Crystal record: Ti3Fe2Ru4Si3 (Imm2)

This crystal was built from TiFe2Si (Fm-3m) by replacing 66.7% of the Fe by Ru in an ordered pattern.

We optimised the atoms and lattice with plane-wave r2SCAN in our DFT code, keeping the symmetry. We then ran the hybrid HSE06 (VASP) on the result. For comparison we relaxed it with PBEsol (our DFT code).

Computing times, on virtual CPUs of a shared AMD EPYC server
Method | k-points | One run
r2SCAN (our DFT code) | 7×7×7 | 2.1 min on 1 CPU
r2SCAN (VASP) | 7×7×7 | not given
PBEsol (our DFT code) | 7×7×7 | 92 s on 1 CPU
r2SCAN+rVV10 (our DFT code) | 7×7×7 | 78 s on 1 CPU
HSE06 (VASP) | 4×4×4 | not given
HISS+SOC (our DFT code) | 4×4×4 | 4 min on 16 CPUs
One run is the wall time to compute the 12-atom cell from scratch, at fixed geometry with those k-points, plus any analysis of its bands, orbitals and charges, which differs between methods. Semilocal runs correct the energies, forces and stresses of HISS+SOC (our DFT code) for a coarse k-mesh, and a single run's time leaves them out.

The properties listed below are for a state with no moment on Fe.

The crystal is orthorhombic (Imm2). Its primitive cell in extended XYZ format, in Å:
12
Lattice="0 -2.9349 2.9349 -5.8736 0 0 2.9368 -5.8688 -2.9339" pbc="T T T"
Si 0.013 -2.918 0.017
Si -2.966 -5.869 0.001
Si -2.924 -2.952 2.918
Ti -0.02 -2.957 2.913
Ti -2.957 -2.912 0.023
Ti 0.043 -5.869 0.001
Ru -1.467 -4.402 -1.467
Ru -4.409 -1.475 1.46
Ru -1.473 -4.394 1.475
Ru 1.476 -4.402 -1.467
Fe 1.468 -7.334 -1.465
Fe -4.406 -4.404 1.466

Property | Method and value
Band gap (eV) | r2SCAN gives 0.43, HSE06 gives 1.16, PBEsol gives 0.12
Formation energy (eV/atom) | r2SCAN gives −0.794, PBEsol gives −0.849
Volume per atom (Å³) | r2SCAN gives 12.65, PBEsol gives 12.50
Bulk modulus (GPa) | r2SCAN gives 258, PBEsol gives 259

In r2SCAN the gap is indirect; the valence edge is mainly Ti d, Ru d and Fe d; the conduction edge is mainly Ti d. VdW-DF2 in the program VASP disagrees on the volume per atom, giving 13.65 Å³.

At 0 K, PBEsol finds no imaginary vibration at the zone centre. Its r2SCAN energy of mixing from TiFe2Si and TiRu2Si in the Fm-3m structure is +32 meV/atom.